Relaxed structures: Cr5Te8

The amount of V in Cr5Te8 was varied, by putting it in place of one Cr atom (site 2 of 3) in cells of 26 and 13 atoms. In each cell the atoms and the lattice relaxed.

Cr5Te8 (P-3m1), spin-polarized, relaxed in PBE (VASP):
{"group": "P-3m1", "cell": {"a": 7.872, "c": 6.164}, "sites": [["Cr", "1a", 0, 0, 0], ["Cr", "1b", 0, 0, 0.5], ["Cr", "3e", 0, 0.5, 0], ["Te", "2d", "1/3", "2/3", 0.7597], ["Te", "6i", 0.1675, 0.3351, 0.2481]]}

V substituting for Cr (site 2 of 3) in Cr5Te8 (P-3m1), 10% V, spin-polarized, relaxed in PBE (VASP):
{"group": "P-3m1", "cell": {"a": 7.896, "c": 12.189}, "sites": [["Cr", "1b", 0, 0, 0.5], ["Cr", "2c", 0, 0, 0.248], ["Cr", "6i", 0.0014, 0.5007, 0.7503], ["Te", "2d", "1/3", "2/3", 0.1295], ["Te", "2d", "1/3", "2/3", 0.6281], ["Te", "6i", 0.1666, 0.3333, 0.8741], ["Te", "6i", 0.1673, 0.3347, 0.3737], ["V", "1a", 0, 0, 0]]}

V substituting for Cr (site 2 of 3) in Cr5Te8 (P-3m1), 20% V, spin-polarized, relaxed in PBE (VASP):
{"group": "P-3m1", "cell": {"a": 7.919, "c": 6.034}, "sites": [["Cr", "1a", 0, 0, 0], ["Cr", "3e", 0, 0.5, 0], ["Te", "2d", "1/3", "2/3", 0.7561], ["Te", "6i", 0.1664, 0.3328, 0.2472], ["V", "1b", 0, 0, 0.5]]}
